Relaxed structures: InScO3

In InScO3, one In atom in 8 was replaced by Ce or Pb. All runs used one cell of 40 atoms, in which the atoms and the lattice relaxed.

Ce substituting for In in InScO3 (R3c), 1 in 8, spin-polarized, relaxed in PBE:
{"group": "R3", "cell": {"a": 11.007, "c": 14.587}, "sites": [["Ce", "3a", 0, 0, 0.6273], ["In", "3a", 0, 0, 0.1414], ["In", "9b", 0.0001, 0.4998, 0.6403], ["In", "9b", 0.1681, 0.8311, 0.4736], ["O", "9b", 0.0063, 0.8552, 0.2526], ["O", "9b", 0.0093, 0.6529, 0.7512], ["O", "9b", 0.0107, 0.3558, 0.2528], ["O", "9b", 0.0123, 0.157, 0.7503], ["O", "9b", 0.0132, 0.8092, 0.5851], ["O", "9b", 0.0143, 0.1878, 0.0853], ["O", "9b", 0.1751, 0.1553, 0.9182], ["O", "9b", 0.1763, 0.0203, 0.4231], ["Sc", "3a", 0, 0, 0.3554], ["Sc", "3a", 0, 0, 0.8534], ["Sc", "9b", 0.0053, 0.5035, 0.8537], ["Sc", "9b", 0.1682, 0.8294, 0.688]]}

Pb substituting for In in InScO3 (R3c), 1 in 8, spin-polarized, relaxed in PBE:
{"group": "R3", "cell": {"a": 10.981, "c": 14.645}, "sites": [["In", "3a", 0, 0, 0.1415], ["In", "9b", 0, 0.5004, 0.6404], ["In", "9b", 0.1667, 0.8316, 0.4739], ["O", "9b", 0.0069, 0.8553, 0.2517], ["O", "9b", 0.0094, 0.6534, 0.7508], ["O", "9b", 0.0098, 0.3549, 0.2527], ["O", "9b", 0.012, 0.159, 0.754], ["O", "9b", 0.0139, 0.8086, 0.5839], ["O", "9b", 0.0139, 0.1873, 0.085], ["O", "9b", 0.1758, 0.4881, 0.0868], ["O", "9b", 0.1759, 0.1559, 0.919], ["Pb", "3a", 0, 0, 0.6318], ["Sc", "3a", 0, 0, 0.3551], ["Sc", "3a", 0, 0, 0.8538], ["Sc", "9b", 0.0046, 0.5014, 0.853], ["Sc", "9b", 0.1685, 0.8314, 0.688]]}
